Relaxed structures: VPtTe4

Biaxial strain was applied to VPtTe4 in the (001) plane. Positive strain is tensile. Indices refer to the conventional cell of the ordered crystal (P2/m). On the hexagonal axes of the simpler crystal in which V and Pt aren't told apart, (001) is of the type {10-10}. The atoms and the rest of the lattice relaxed, so that the only stress is the imposed one.

VPtTe4 (P2/m), -2.4% biaxial strain in the (001) plane, spin-polarized, relaxed in PBEsol (VASP):
{"group": "P2/m", "cell": {"a": 5.564, "b": 3.736, "c": 7.023, "beta": 92.23}, "sites": [["Pt", "1a", 0, 0, 0], ["Te", "2m", 0.2705, 0, 0.3326], ["Te", "2n", 0.258, 0.5, 0.8314], ["V", "1f", 0, 0.5, 0.5]]}

VPtTe4 (P2/m), -1.2% biaxial strain in the (001) plane, spin-polarized, relaxed in PBEsol (VASP):
{"group": "P2/m", "cell": {"a": 5.632, "b": 3.782, "c": 6.934, "beta": 91.65}, "sites": [["Pt", "1a", 0, 0, 0], ["Te", "2m", 0.2695, 0, 0.3336], ["Te", "2n", 0.256, 0.5, 0.8324], ["V", "1f", 0, 0.5, 0.5]]}

VPtTe4 (P2/m), +1.2% biaxial strain in the (001) plane, spin-polarized, relaxed in PBEsol (VASP):
{"group": "P2/m", "cell": {"a": 5.769, "b": 3.874, "c": 6.759, "beta": 90.25}, "sites": [["Pt", "1a", 0, 0, 0], ["Te", "2m", 0.2663, 0, 0.3348], ["Te", "2n", 0.2522, 0.5, 0.8337], ["V", "1f", 0, 0.5, 0.5]]}

VPtTe4 (P2/m), +2.4% biaxial strain in the (001) plane, spin-polarized, relaxed in PBEsol (VASP):
{"group": "P2/m", "cell": {"a": 5.837, "b": 3.92, "c": 6.673, "beta": 90.52}, "sites": [["Pt", "1a", 0, 0, 0], ["Te", "2m", 0.2639, 0, 0.6648], ["Te", "2n", 0.2503, 0.5, 0.1657], ["V", "1f", 0, 0.5, 0.5]]}

VPtTe4 (P2/m), +2.4% biaxial strain in the (001) plane, other dimensions held, spin-polarized, relaxed in PBEsol (VASP):
{"group": "P2/m", "cell": {"a": 5.837, "b": 3.92, "c": 6.846, "beta": 91.04}, "sites": [["Pt", "1a", 0, 0, 0], ["Te", "2m", 0.2606, 0, 0.3366], ["Te", "2n", 0.2452, 0.5, 0.837], ["V", "1f", 0, 0.5, 0.5]]}
